Relaxed structures: SnHfSiO6

The Hf and Sn atoms of SnHfSiO6 were arranged in different patterns on the sites that they share. All patterns used one cell of 18 atoms with 4 of these sites, and the atoms and the lattice relaxed.

SnHfSiO6 (P2221), P2221 order with 0% unlike pairs, unstable to distortion according to a learned potential, relaxed in PBE (VASP):
{"group": "P222_1", "cell": {"a": 6.352, "b": 9.71, "c": 5.924}, "sites": [["Hf", "2a", 0.1807, 0, 0], ["O", "2c", 0, 0.0504, 0.25], ["O", "2c", 0, 0.4323, 0.25], ["O", "4e", 0.3502, 0.1568, 0.9066], ["O", "4e", 0.3556, 0.3472, 0.5797], ["Si", "2d", 0.5, 0.2546, 0.75], ["Sn", "2b", 0.1735, 0.5, 0.5]]}
